Relaxed structures: Ga2AlInO6

Biaxial strain was applied to Ga2AlInO6 in the (0001) plane. Positive strain is tensile. The atoms and the rest of the lattice relaxed, so that the only stress is the imposed one.

Ga2AlInO6 (R3), -2% biaxial strain in the (0001) plane, relaxed in PBE (VASP):
{"group": "R3", "cell": {"a": 5.04, "c": 13.851}, "sites": [["Al", "3a", 0, 0, 0.1481], ["Ga", "3a", 0, 0, 0.3565], ["Ga", "3a", 0, 0, 0.6493], ["In", "3a", 0, 0, 0.8626], ["O", "9b", 0.004, 0.6459, 0.4133], ["O", "9b", 0.0296, 0.4014, 0.9145]]}

Ga2AlInO6 (R3), -3% biaxial strain in the (0001) plane, relaxed in PBE (VASP):
{"group": "R3", "cell": {"a": 4.989, "c": 13.955}, "sites": [["Al", "3a", 0, 0, 0.8515], ["Ga", "3a", 0, 0, 0.3497], ["Ga", "3a", 0, 0, 0.6442], ["In", "3a", 0, 0, 0.138], ["O", "9b", 0.0246, 0.6875, 0.92], ["O", "9b", 0.0683, 0.362, 0.4188]]}

Ga2AlInO6 (R3), -3% biaxial strain in the (0001) plane, other dimensions held, relaxed in PBE (VASP):
{"group": "R3", "cell": {"a": 4.989, "c": 13.654}, "sites": [["Al", "3a", 0, 0, 0.8518], ["Ga", "3a", 0, 0, 0.3501], ["Ga", "3a", 0, 0, 0.643], ["In", "3a", 0, 0, 0.136], ["O", "9b", 0.0254, 0.6884, 0.9204], ["O", "9b", 0.0696, 0.3621, 0.4194]]}
